Hexagonal Er3Co8Sn4 from first principles

The starting structure is Materials Project mp-1213031.

Method
VASP relaxed the atoms and the lattice in PBE, with PBE PAW potentials (Co, Sn_d, Er_3), a 520 eV cutoff, Gaussian smearing of 0.1 eV and 4×4×4 k-points along the computed cell's own vectors. The spins are collinear and spin–orbit coupling is left out, so no moment has an orbital part. An atom's moment is the part within a sphere round it, so the atoms' moments needn't add up to the cell's. In a test, such moments on V to Ni lay typically 0.2 to 0.4 μB from measured ordered moments.

Computing times, on virtual CPUs of a shared Intel Xeon server
Method | k-points | Work | Runs | Total CPU time
PBE (VASP) | 4×4×4 | 1 cell of 30 atoms, relaxed | 4 | 14 h
A total includes any relaxation, mostly from another method's geometry, and further runs for band edges, spin states, other properties or references, whose cells and meshes can differ.

The 4f electrons of Er are frozen in the core, as in Er³⁺, so no computed moment includes theirs. By Hund's rules the free ion has 9 μB, from spin and orbit together, and a crystal's field can lower that. The PBE formation energy is against the pure elements, each relaxed by the same method, and has no fitted corrections. In a test on known compounds, such values lay typically 0.05 eV per atom from measured enthalpies, and over 0.18 in one case of ten. It doesn't show whether the crystal is stable against other compounds.

Results
Net spin moment of the 30-atom cell, without the 4f electrons of Er: PBE gives 14.30 μB
Formation energy: PBE gives −0.298 eV/atom
Volume: PBE gives 16.81 Å³ per atom

In PBE the state given has antiparallel spins that don't cancel, and no gap or one of under 0.1 eV. Its spins started with sizes of 2.5 μB on Co. The crystal was first relaxed from a start with parallel spins, and two other patterns of signs were then tried at that geometry. Both ended with much the same moments as the first. An order that wasn't tried may lie lower. The relaxation kept the symmetry of the atoms and their starting spins. Any distortions of under 0.02 Å were then averaged out.

Structure
The crystal is hexagonal, P63mc (No. 186), with a = 8.865 Å, c = 7.410 Å. These and the sites are of the conventional cell, and the computed one has 30 atoms.

Element | Site | Position | Spin moment in PBE, without the 4f electrons of Er (μB)
Co | 2b | 1/3, 2/3, 0.4349 | −0.31
Co | 6c | 0.1969, 0.0984, 0.2388 | 1.23
Co | 6c | 0.1598, 0.3195, 0.0464 | 1.00
Co | 2a | 0, 0, 0.4937 | 1.34
Sn | 2b | 1/3, 2/3, 0.0517 | −0.02
Sn | 6c | 0.1717, 0.3434, 0.4180 | −0.02
Er | 6c | 0.5303, 0.0607, 0.2150 | −0.10